Computed properties of Lu2GeTe (R-3m)

This crystal was built from Y2GeTe (R-3m) by replacing Y by Lu.

Structure relaxed by r2SCAN in our DFT code. Relaxed separately: PBEsol (our DFT code).

Computing times, on virtual CPUs of a shared Intel Xeon server
Method | k-points | One run
r2SCAN (our DFT code) | 10×10×10 | 2.6 min on 1 CPU
PBEsol (our DFT code) | 10×10×10 | 67 s on 1 CPU
r2SCAN-L (VASP) | 10×10×10 | not given
r2SCAN+SOC (our DFT code) | 10×10×10 | 1.9 min on 2 CPUs
HSE06 (our DFT code) | 8×8×8 | 80 s on 6 CPUs
One run is the wall time to compute the 4-atom cell from scratch, at fixed geometry with those k-points, plus any analysis of its bands, orbitals and charges, which differs between methods.

The plasma energy is the unscreened one, from the bands' slopes on the Fermi surface, which was sampled on a fine grid of its own, and not on the k-mesh. It is not the plasmon's energy, which is shifted by transitions between bands. Among metals that have been measured, Drude fits to optical data mostly come within 10% of such values for simple and noble metals. They are up to about 40% lower for transition metals and their compounds, and lower still for strongly correlated ones. The mean over directions is a root mean square. The resistivity is only the part that phonons cause in a perfect, ordered crystal, by the Boltzmann equation with harmonic phonons and no thermal expansion. In tests, half of 74 compounds measured 1.1 to 2 times r2SCAN's value, or 1.2 to 2.1 times PBEsol's, in part from their defects. A quarter measured more, carbides often several times as much, and a few about a third less than was computed. The mean over directions is the inverse of the mean conductivity, and is near a polycrystal's value.

data_Lu2GeTe
_symmetry_space_group_name_H-M 'R-3m'
_symmetry_Int_Tables_number 166
_cell_length_a 4.151
_cell_length_b 4.151
_cell_length_c 20.833
_cell_angle_alpha 90
_cell_angle_beta 90
_cell_angle_gamma 120
loop_
_atom_site_label
_atom_site_fract_x
_atom_site_fract_y
_atom_site_fract_z
Ge1 0 0 0
Lu1 0 0 0.2616
Te1 0 0 0.5

Method | Formation energy (eV/atom) | Volume per atom (Å³) | Resistivity from phonons at 300 K (mean over directions), in μΩ cm | Drude plasma energy (mean over directions), in eV
r2SCAN | −1.272 | 25.91 | n/a | 1.84
PBEsol | −1.099 | 24.87 | 23.9 | 2.56

It has no band gap in r2SCAN, and the states at the Fermi level are mainly Lu d and Ge p. It has none in HSE06 either.

At 0 K, r2SCAN finds no imaginary vibration in a supercell of 256 atoms.